Relaxed structures: ZnInGeN3

One point defect at a time was put into ZnInGeN3: Zn vacancy; Ge vacancy; Zn-on-Ge antisite. The perfect cell has 36 atoms. Its lattice was held, and the atoms relaxed.

A neutral Zn vacancy in ZnInGeN3 (P21), 36-atom cell, spin-polarized, relaxed in r2SCAN:
35
Lattice="-2.8485 5.3166 -4.9664 -5.7332 -5.3166 0.0209 -2.8847 5.3166 4.9873" pbc="T T T"
Zn -7.623 -0.018 -3.256
N -7.776 1.991 -3.203
Ge -3.825 2.576 -3.223
N -3.806 4.467 -3.108
N -4.644 7.104 -1.809
N -6.503 -0.679 -1.713
Ge -4.781 -0.056 -1.669
N -4.738 1.83 -1.746
N -6.489 4.639 -1.725
Ge -4.758 5.268 -1.687
Zn -6.683 -2.697 -1.638
Zn -6.675 2.63 -1.648
N -3.938 -0.554 -0.095
N -3.939 4.743 -0.094
N -9.665 4.775 -0.09
In -1.838 -0.133 0.021
In -7.585 -0.037 -0.004
In -9.712 2.616 0.037
In -7.556 5.36 -0.043
In -3.868 -2.708 0.055
N -7.577 2.119 0.137
N -1.76 2.052 0.138
In -3.818 2.606 0.064
N -7.554 7.459 0.219
N -5.108 1.876 1.566
Zn -4.832 5.288 1.644
Zn -4.768 -0.075 1.722
Ge -6.784 2.634 1.713
Ge -6.67 -2.766 1.752
N -6.719 -0.853 1.838
N -6.74 4.504 1.847
N -4.964 7.295 1.79
N -7.619 1.839 3.183
N -3.668 4.879 3.192
Ge -7.589 -0.05 3.282

A neutral Zn vacancy in ZnInGeN3 (P21), 36-atom cell, spin-polarized, relaxed in PBEsol:
35
Lattice="-2.8416 5.3191 -4.9545 -5.7193 -5.3191 0.0209 -2.8778 5.3191 4.9753" pbc="T T T"
Zn -7.607 -0.015 -3.256
N -7.75 1.987 -3.192
Ge -3.807 2.581 -3.209
N -3.791 4.476 -3.119
N -4.618 7.106 -1.798
N -6.498 -0.679 -1.717
Ge -4.77 -0.055 -1.67
N -4.736 1.84 -1.738
N -6.482 4.632 -1.734
Ge -4.745 5.262 -1.687
Zn -6.66 -2.69 -1.636
Zn -6.656 2.629 -1.644
N -3.926 -0.554 -0.087
N -3.931 4.749 -0.087
N -9.649 4.775 -0.082
In -3.867 -2.702 0.04
In -1.826 -0.116 -0.008
In -7.566 -0.029 -0.005
In -9.678 2.624 0.043
In -7.545 5.333 -0.044
N -7.558 2.126 0.122
N -1.763 2.066 0.125
In -3.825 2.613 0.094
N -7.556 7.424 0.237
N -5.067 1.881 1.599
Ge -6.655 -2.751 1.737
Zn -4.765 -0.045 1.715
Ge -6.733 2.625 1.708
Zn -4.805 5.286 1.661
N -6.695 -0.842 1.83
N -6.713 4.512 1.833
N -4.94 7.297 1.788
N -7.614 1.847 3.175
N -3.674 4.826 3.182
Ge -7.611 -0.058 3.275

A neutral Zn-on-Ge antisite in ZnInGeN3 (P21), 36-atom cell, spin-polarized, relaxed in r2SCAN:
36
Lattice="-2.8485 5.3166 -4.9664 -5.7332 -5.3166 0.0209 -2.8847 5.3166 4.9873" pbc="T T T"
Zn -7.655 -0.061 -3.266
Ge -3.811 2.586 -3.26
N -7.704 1.912 -3.164
N -3.844 4.478 -3.129
N -4.746 1.826 -1.808
Zn -6.683 -2.686 -1.689
N -6.511 -0.667 -1.728
Ge -4.774 -0.068 -1.69
N -6.522 4.619 -1.725
Ge -4.788 5.24 -1.667
N -4.811 7.09 -1.744
Zn -6.667 2.619 -1.645
N -3.946 -0.542 -0.095
N -3.936 4.74 -0.092
N -9.689 4.772 -0.085
In -7.574 -0.058 0.013
In -1.833 -0.039 -0.026
N -1.795 2.09 0.009
In -9.627 2.603 0.026
In -7.593 5.268 -0.011
In -3.906 -2.696 0.064
N -7.528 2.121 0.146
In -3.861 2.591 0.054
N -7.534 7.427 0.141
Zn -6.705 -2.694 1.748
Zn -4.801 -0.01 1.715
Ge -6.689 2.602 1.734
Zn -4.782 5.283 1.697
N -4.961 7.302 1.749
N -4.952 2.01 1.777
N -6.723 4.498 1.846
N -6.692 -0.71 1.85
N -7.64 1.87 3.189
N -3.651 4.647 3.231
Ge -7.656 -0.04 3.279
Zn -3.806 2.633 3.311

A neutral Zn-on-Ge antisite in ZnInGeN3 (P21), 36-atom cell, spin-polarized, relaxed in PBEsol (doubtful):
36
Lattice="-2.8416 5.3191 -4.9545 -5.7193 -5.3191 0.0209 -2.8778 5.3191 4.9753" pbc="T T T"
Zn -7.63 -0.043 -3.259
Ge -3.798 2.59 -3.252
N -7.693 1.91 -3.158
N -3.824 4.487 -3.127
N -4.743 1.831 -1.797
Zn -6.665 -2.687 -1.678
N -6.503 -0.682 -1.725
Ge -4.765 -0.07 -1.684
Zn -6.654 2.62 -1.651
N -6.516 4.611 -1.728
Ge -4.78 5.249 -1.666
N -4.807 7.105 -1.741
N -3.936 -0.547 -0.083
N -3.932 4.742 -0.082
N -9.664 4.765 -0.078
In -7.558 -0.056 0.011
In -1.829 -0.03 -0.025
N -1.785 2.092 0.012
In -9.604 2.606 0.026
In -7.576 5.272 -0.014
In -3.897 -2.698 0.073
N -7.508 2.117 0.132
In -3.846 2.596 0.055
N -7.512 7.427 0.13
Zn -6.675 -2.693 1.747
Zn -4.794 -0.011 1.707
Ge -6.67 2.602 1.727
Zn -4.774 5.288 1.693
N -6.675 -0.712 1.84
N -4.929 2.002 1.776
N -6.699 4.504 1.835
N -4.938 7.296 1.751
N -7.629 1.875 3.188
N -3.654 4.64 3.219
Ge -7.64 -0.041 3.271
Zn -3.796 2.638 3.306
